Computed properties of Zr2WAlN4 (Cm)

Zr2WAlN4 was modelled from Zr2WMoN4 (Cm; itself made from MoN by substitution) by replacing Mo by Al.

Method
We optimised the atoms and lattice with plane-wave r2SCAN in VASP, keeping the symmetry. For comparison we relaxed it with the machine-learned potential PET-OMAD-S.

Computing times, on virtual CPUs of a shared Intel Xeon server
Method | k-points | One run
r2SCAN (VASP) | 14×9×14 | not given
r2SCAN (GPAW) | 14×9×14 | 43 min on 8 CPUs
r2SCAN+rVV10 (VASP) | 14×9×14 | not given
PET-OMAD-S | n/a | under 1 s on 1 CPU
One run is the wall time to compute the 8-atom cell from scratch, at fixed geometry with those k-points, plus any analysis of its bands, orbitals and charges, which differs between methods.

The density of states is a broadened average over interpolated bands, and can be 20% or more from the value at the Fermi level itself. A review of the runs doubts the density of states, as the average over energy may be far from the value at the Fermi level itself, and can even change the other way.

Structure
Monoclinic, Cm (No. 8), with a = 11.835 Å, b = 2.998 Å, c = 5.312 Å, β = 109.5°
N 2a (0.3544, 0, 0.950), 2a (0.6197, 0, 0.951), 2a (0.9003, 0, 0.549), 2a (0.1143, 0, 0.465)
Zr 2a (0.9919, 0, 0.049), 2a (0.2582, 0, 0.258)
Al 2a (0.5137, 0, 0.581)
W 2a (0.7476, 0, 0.696)

Properties
Property | Method and value
Formation energy (eV/atom) | r2SCAN gives −1.114, PET-OMAD-S gives −1.091
Volume per atom (Å³) | r2SCAN gives 11.10, PET-OMAD-S gives 10.92
Bulk modulus (GPa) | PET-OMAD-S gives 242
Density of states at E_F (states/eV per atom) | r2SCAN gives 0.26

It has no band gap in r2SCAN, and the states at the Fermi level are mainly W d and Zr d.

Stability
At 0 K, PET-OMAD-S finds no imaginary vibration in a supercell of 32 atoms.